Zr4SnSe6Te4 (P3m1)

This crystal was modelled from Hf4PtSe6Te4 (P3m1; itself made from HfSe2 by substitution) by replacing Pt by Sn, then replacing Hf by Zr.

How was it computed?
VASP relaxed the cell in r2SCAN+rVV10, with PBE PAW potentials (Se, Zr_sv, Sn_d, Te), a 450 eV cutoff, Gaussian smearing of 0.1 eV. That geometry also served for the hybrid HSE06 (VASP) and SG4 (VASP). A copy was also relaxed with rev-vdW-DF2 (VASP).

Computing times, on virtual CPUs of a shared Intel Xeon server
Method | k-points | One run
r2SCAN+rVV10 (VASP) | 10×10×1 | 5.3 min on 4 CPUs
rev-vdW-DF2 (VASP) | 10×10×1 | 94 s on 8 CPUs
SG4 (VASP) | 10×10×1 | 6.1 min on 1 CPU
r2SCAN (VASP) | 10×10×1 | 46 min on 2 CPUs
HSE06 (VASP) | 10×10×1 | 47 min on 16 CPUs
One run is the wall time to compute the 15-atom cell from scratch, at fixed geometry with those k-points, plus any analysis of its bands, orbitals and charges, which differs between methods. HSE06 (VASP) takes its exact exchange from every second k-point along each axis.

HSE06 tends to make a metal's bands too wide and its moments too large, so a GGA is often nearer to measurement. SG4 is a GGA for solids, built on the semiclassical atom's expansion to fourth order. The density of states is a broadened average over interpolated bands, and can be 20% or more from the value at the Fermi level itself.

What does the calculation predict?
Property | Method and value
Formation energy (eV/atom) | r2SCAN+rVV10 gives −1.148, rev-vdW-DF2 gives −0.983
Volume per atom (Å³) | r2SCAN+rVV10 gives 28.15, rev-vdW-DF2 gives 27.52
Density of states within 0.4 eV of E_F (states/eV per atom) | r2SCAN+rVV10 gives 0.19, HSE06 gives 0.10, rev-vdW-DF2 gives 0.30, SG4 gives 0.26

It has no band gap in r2SCAN+rVV10, and the states at the Fermi level are mainly Zr d and Te p. It has none in HSE06 either.

Where are the atoms?
The crystal is trigonal (P3m1). Its primitive cell in extended XYZ format, in Å:
15
Lattice="3.8855 0 0 -1.9428 3.365 0 0 0 32.2904" pbc="T T T"
Se 1.943 1.122 4.587
Se 0 2.243 1.547
Se 1.943 1.122 17.754
Se 0 2.243 14.698
Se 1.943 1.122 24.263
Se 1.943 1.122 30.78
Te 1.943 1.122 11.359
Te 0 2.243 7.988
Te 0 2.243 21.09
Te 0 2.243 27.602
Zr 0 0 0.022
Zr 0 0 13.222
Zr 0 0 19.227
Zr 0 0 25.74
Sn 0 0 6.153